Relaxed structures: ZnSiAs2

One point defect at a time was put into strained ZnSiAs2: Zn-on-Si antisite; Zn vacancy. The perfect cell has 32 atoms. Its lattice was held, and the atoms relaxed.

ZnSiAs2 (I212121), under -1% of biaxial strain in the (100) plane (on the ordered crystal's own axes), relaxed in PBEsol (Quantum ESPRESSO):
{"group": "I2_12_12_1", "cell": {"a": 5.534, "b": 5.643, "c": 10.81}, "sites": [["As", "4a", 0.2404, 0, 0.25], ["As", "4b", 0.25, 0.4885, 0], ["Si", "4c", 0, 0.25, 0.1253], ["Zn", "4c", 0, 0.25, 0.6245]]}

A neutral Zn-on-Si antisite in ZnSiAs2 (I212121), under -1% of biaxial strain in the (100) plane (on the ordered crystal's own axes), 32-atom cell, relaxed in PBEsol (Quantum ESPRESSO):
32
Lattice="0 5.5339 5.6433 0 5.5339 -5.6433 -10.8104 5.5339 0" pbc="T T T"
As -1.288 6.94 -4.267
As -9.42 9.674 -4.146
Zn -2.693 5.559 -2.863
Zn -5.365 8.301 -2.822
Si -0.004 8.301 -2.822
Si -8.103 11.106 -2.793
As -9.42 6.928 -1.497
As -1.393 4.083 -1.427
As -4.001 6.913 -1.374
As -6.747 9.732 -1.413
As -1.288 9.662 -1.376
As -9.521 12.424 -1.438
Si -2.701 2.754 0.039
Zn -10.7 5.534 0
Zn -5.412 5.534 0
Zn -0.098 5.534 0
Zn -8.125 8.327 0.021
Si -2.701 8.314 -0.039
Si -5.408 11.068 0
Zn -8.125 13.809 -0.021
As -4.061 9.674 1.345
As -4.001 4.155 1.374
As -6.812 6.883 1.422
As -1.393 6.984 1.427
As -9.521 9.712 1.438
As -6.747 12.403 1.413
Zn -5.433 8.301 2.822
Si -0.006 8.301 2.822
Si -8.103 11.03 2.793
Zn -2.693 5.509 2.863
As -6.812 9.718 4.222
As -4.061 6.927 4.299

A neutral Zn vacancy in ZnSiAs2 (I212121), under -1% of biaxial strain in the (100) plane (on the ordered crystal's own axes), 32-atom cell, relaxed in PBEsol (Quantum ESPRESSO):
31
Lattice="0 5.5339 5.6433 0 5.5339 -5.6433 -10.8104 5.5339 0" pbc="T T T"
As -1.139 6.832 -4.338
As -9.671 9.834 -4.257
Zn -2.64 5.575 -2.875
Si -8.165 11.031 -2.853
Si -10.793 8.301 -2.822
Zn -5.398 8.301 -2.822
Si -0.03 8.301 -2.822
As -9.451 12.472 -1.468
As -1.364 4.084 -1.412
As -9.671 6.767 -1.386
As -3.993 6.949 -1.366
As -6.815 9.691 -1.414
As -1.139 9.77 -1.305
Si -2.627 2.684 0.028
Si -5.353 5.534 0
Zn -8.192 8.196 -0.029
Si -2.627 8.384 -0.028
Zn -10.807 11.068 0
Si -5.46 11.068 0
Zn -8.192 13.94 0.029
As -4.054 9.701 1.347
As -3.993 4.118 1.366
As -6.755 6.843 1.413
As -1.364 6.984 1.412
As -6.815 12.444 1.414
As -9.451 9.663 1.468
Zn -5.402 8.301 2.822
Zn -2.64 5.492 2.875
Si -8.165 11.104 2.853
As -6.755 9.758 4.23
As -4.054 6.901 4.296
